Relaxed structures: LiInO2

Biaxial strain was applied to LiInO2 in the (001) plane. Positive strain is tensile. The atoms and the rest of the lattice relaxed, so that the only stress is the imposed one.

LiInO2 (I41/amd), -3.6% biaxial strain in the (001) plane, relaxed in PBEsol (VASP):
{"group": "I4_1/amd", "origin": 2, "cell": {"a": 4.183, "c": 10.03}, "sites": [["In", "4b", 0, 0.25, 0.375], ["Li", "4a", 0, 0.25, 0.875], ["O", "8e", 0, 0.25, 0.1526]]}

LiInO2 (I41/amd), -3.6% biaxial strain in the (001) plane, other dimensions held, relaxed in PBEsol (VASP):
{"group": "I4_1/amd", "origin": 2, "cell": {"a": 4.183, "c": 9.268}, "sites": [["In", "4b", 0, 0.25, 0.375], ["Li", "4a", 0, 0.25, 0.875], ["O", "8e", 0, 0.25, 0.1376]]}
